Orthorhombic GaAl2BN4 from first principles

GaAl2BN4 was modelled from GaAl2BN4 (Pm; itself made from BN by substitution) by rearranging the Al and Ga atoms into a pattern of space group Fmm2.

Structure relaxed by PBE in the program VASP. Also run on that structure: the hybrid HSE06@PBE (GPAW). Relaxed separately: the machine-learned potential PET-MAD-S 1.6.

Computing times, on virtual CPUs of a shared server
Method | k-points | One run
PBE (VASP) | 5×5×5 | not given
mBJ (VASP) | 5×5×5 | not given
HSE06@PBE (GPAW) | 3×3×3 | 10 min on 2 CPUs
PET-MAD-S 1.6 | n/a | under 1 s on 1 CPU
One run is the wall time to compute the 16-atom cell from scratch, at fixed geometry with those k-points, plus any analysis of its bands, orbitals and charges, which differs between methods.

The HSE06@PBE k-mesh misses a band edge, which was reached by a step of 0.84 eV along the PBE bands.

data_GaAl2BN4
_symmetry_space_group_name_H-M 'Fmm2'
_symmetry_Int_Tables_number 42
_cell_length_a 5.997
_cell_length_b 12.022
_cell_length_c 8.556
_cell_angle_alpha 90
_cell_angle_beta 90
_cell_angle_gamma 90
loop_
_atom_site_label
_atom_site_fract_x
_atom_site_fract_y
_atom_site_fract_z
B1 0.25 0.25 0.2407
N1 0 0 0.3797
N2 0 0 0.8853
N3 0.2438 0.1391 0.1392
N4 0 0.2542 0.3468
Al1 0.2508 0 0.2535
Al2 0 0.3679 0.4998
Ga1 0 0.1345 0.4996

At 0 K, PET-MAD-S 1.6 finds no imaginary vibration in a supercell of 64 atoms. In PBE another ordering, of space group P1, lies 29 meV/atom lower.

Property | Method and value
Band gap (eV) | PBE gives 2.86, HSE06@PBE gives 4.11
Formation energy (eV/atom) | PBE gives −0.918, PET-MAD-S 1.6 gives −1.123
Volume per atom (Å³) | PBE gives 9.64, PET-MAD-S 1.6 gives 9.41
Bulk modulus (GPa) | PET-MAD-S 1.6 gives 221
Harmonic-mean electron mass (m_e) | PBE gives 0.412

In PBE the gap is indirect; the valence edge is mainly N p.